Relaxed structures: Cs2HgBr

In Cs2HgBr, a fraction x of the Hg atoms was replaced by Cd. Every composition used one cell of 8 atoms with 2 of these sites, and the atoms and the lattice relaxed.

Cs2HgBr (Cmcm), relaxed in HSEsol (our DFT code):
{"group": "Cmcm", "cell": {"a": 5.144, "b": 29.702, "c": 5.169}, "sites": [["Br", "4c", 0, 0.1923, 0.75], ["Cs", "4c", 0, 0.0704, 0.75], ["Cs", "4c", 0, 0.312, 0.75], ["Hg", "4c", 0, 0.4761, 0.75]]}

Cs2HgBr (Cmcm), relaxed in optB88-vdW (CP2K):
{"group": "Cmcm", "cell": {"a": 5.176, "b": 29.846, "c": 5.275}, "sites": [["Br", "4c", 0, 0.1923, 0.75], ["Cs", "4c", 0, 0.0706, 0.75], ["Cs", "4c", 0, 0.3134, 0.75], ["Hg", "4c", 0, 0.4714, 0.75]]}

Cs4CdHgBr2 (Amm2), relaxed in PBEsol (our DFT code):
{"group": "Amm2", "cell": {"a": 5.146, "b": 5.144, "c": 29.728}, "sites": [["Br", "2a", 0, 0, 0.8078], ["Br", "2b", 0.5, 0, 0.1928], ["Cd", "2b", 0.5, 0, 0.4773], ["Cs", "2a", 0, 0, 0.6886], ["Cs", "2a", 0, 0, 0.9291], ["Cs", "2b", 0.5, 0, 0.071], ["Cs", "2b", 0.5, 0, 0.3122], ["Hg", "2a", 0, 0, 0.5212]]}

Cs4CdHgBr2 (Amm2), relaxed in BEEF-vdW (VASP):
{"group": "Amm2", "cell": {"a": 5.401, "b": 5.379, "c": 30.982}, "sites": [["Br", "2a", 0, 0, 0.8074], ["Br", "2b", 0.5, 0, 0.1918], ["Cd", "2a", 0, 0, 0.5277], ["Cs", "2a", 0, 0, 0.6887], ["Cs", "2a", 0, 0, 0.9282], ["Cs", "2b", 0.5, 0, 0.0715], ["Cs", "2b", 0.5, 0, 0.3107], ["Hg", "2b", 0.5, 0, 0.474]]}

Cs4CdHgBr2 (Amm2), relaxed in r2SCAN+SOC (our DFT code):
{"group": "Amm2", "cell": {"a": 5.163, "b": 5.287, "c": 30.108}, "sites": [["Br", "2a", 0, 0, 0.1928], ["Br", "2b", 0.5, 0, 0.8072], ["Cd", "2a", 0, 0, 0.4779], ["Cs", "2a", 0, 0, 0.0712], ["Cs", "2a", 0, 0, 0.3128], ["Cs", "2b", 0.5, 0, 0.6875], ["Cs", "2b", 0.5, 0, 0.929], ["Hg", "2b", 0.5, 0, 0.5216]]}

Cs4CdHgBr2 (Amm2), relaxed in HSEsol (our DFT code):
{"group": "Amm2", "cell": {"a": 5.16, "b": 5.196, "c": 30.173}, "sites": [["Br", "2a", 0, 0, 0.1933], ["Br", "2b", 0.5, 0, 0.8074], ["Cd", "2a", 0, 0, 0.4797], ["Cs", "2a", 0, 0, 0.0724], ["Cs", "2a", 0, 0, 0.3111], ["Cs", "2b", 0.5, 0, 0.6898], ["Cs", "2b", 0.5, 0, 0.9276], ["Hg", "2b", 0.5, 0, 0.5187]]}

Cs4CdHgBr2 (Amm2), relaxed in HSE06 (our DFT code):
{"group": "Amm2", "cell": {"a": 5.275, "b": 5.317, "c": 30.917}, "sites": [["Br", "2a", 0, 0, 0.193], ["Br", "2b", 0.5, 0, 0.8078], ["Cd", "2a", 0, 0, 0.479], ["Cs", "2a", 0, 0, 0.0722], ["Cs", "2a", 0, 0, 0.3103], ["Cs", "2b", 0.5, 0, 0.691], ["Cs", "2b", 0.5, 0, 0.9277], ["Hg", "2b", 0.5, 0, 0.519]]}

Cs4CdHgBr2 (Amm2), relaxed in optB88-vdW (CP2K):
{"group": "Amm2", "cell": {"a": 5.247, "b": 5.222, "c": 30.056}, "sites": [["Br", "2a", 0, 0, 0.8075], ["Br", "2b", 0.5, 0, 0.1931], ["Cd", "2b", 0.5, 0, 0.4733], ["Cs", "2a", 0, 0, 0.6872], ["Cs", "2a", 0, 0, 0.9282], ["Cs", "2b", 0.5, 0, 0.072], ["Cs", "2b", 0.5, 0, 0.3131], ["Hg", "2a", 0, 0, 0.5256]]}

Cs2CdBr (Cmcm), relaxed in PBEsol (our DFT code) (doubtful: two programs disagree under PBEsol):
{"group": "Cmcm", "cell": {"a": 5.155, "b": 29.908, "c": 5.166}, "sites": [["Br", "4c", 0, 0.1929, 0.75], ["Cd", "4c", 0, 0.4792, 0.75], ["Cs", "4c", 0, 0.0722, 0.75], ["Cs", "4c", 0, 0.3114, 0.75]]}

Cs2CdBr (Cmcm), relaxed in r2SCAN+SOC (our DFT code):
{"group": "Cmcm", "cell": {"a": 5.291, "b": 30.381, "c": 5.227}, "sites": [["Br", "4c", 0, 0.1932, 0.25], ["Cd", "4c", 0, 0.4797, 0.25], ["Cs", "4c", 0, 0.0727, 0.25], ["Cs", "4c", 0, 0.3119, 0.25]]}

Cs2CdBr (Cmcm), relaxed in HSE06 (our DFT code):
{"group": "Cmcm", "cell": {"a": 5.329, "b": 31.097, "c": 5.289}, "sites": [["Br", "4c", 0, 0.1931, 0.25], ["Cd", "4c", 0, 0.481, 0.25], ["Cs", "4c", 0, 0.0735, 0.25], ["Cs", "4c", 0, 0.3093, 0.25]]}

Cs2CdBr (Cmcm), relaxed in optB88-vdW (CP2K):
{"group": "Cmcm", "cell": {"a": 5.237, "b": 30.242, "c": 5.256}, "sites": [["Br", "4c", 0, 0.1932, 0.75], ["Cd", "4c", 0, 0.4751, 0.75], ["Cs", "4c", 0, 0.073, 0.75], ["Cs", "4c", 0, 0.3126, 0.75]]}
